Relaxed structures: AlP

Biaxial strain was applied to AlP in the (110) plane. Positive strain is tensile. The atoms and the rest of the lattice relaxed, so that the only stress is the imposed one.

AlP (F-43m), -1% biaxial strain in the (110) plane, relaxed in PBEsol (VASP):
{"group": "Imm2", "cell": {"a": 3.83, "b": 3.895, "c": 5.416}, "sites": [["Al", "2a", 0, 0, 0.0014], ["P", "2b", 0, 0.5, 0.2486]]}

AlP (F-43m), -0.5% biaxial strain in the (110) plane, relaxed in PBEsol (VASP):
{"group": "Imm2", "cell": {"a": 3.849, "b": 3.882, "c": 5.444}, "sites": [["Al", "2a", 0, 0, 0.9993], ["P", "2b", 0, 0.5, 0.7507]]}

AlP (F-43m), +0.5% biaxial strain in the (110) plane, relaxed in PBEsol (VASP):
{"group": "Imm2", "cell": {"a": 3.856, "b": 3.888, "c": 5.498}, "sites": [["Al", "2a", 0, 0, 0.0006], ["P", "2b", 0, 0.5, 0.2494]]}

AlP (F-43m), +1% biaxial strain in the (110) plane, relaxed in PBEsol (VASP):
{"group": "Imm2", "cell": {"a": 3.844, "b": 3.907, "c": 5.526}, "sites": [["Al", "2a", 0, 0, 0.0012], ["P", "2b", 0, 0.5, 0.2488]]}

AlP (F-43m), +1% biaxial strain in the (110) plane, other dimensions held, relaxed in PBEsol (VASP):
{"group": "Imm2", "cell": {"a": 3.869, "b": 3.907, "c": 5.526}, "sites": [["Al", "2a", 0, 0, 0.0007], ["P", "2b", 0, 0.5, 0.2493]]}
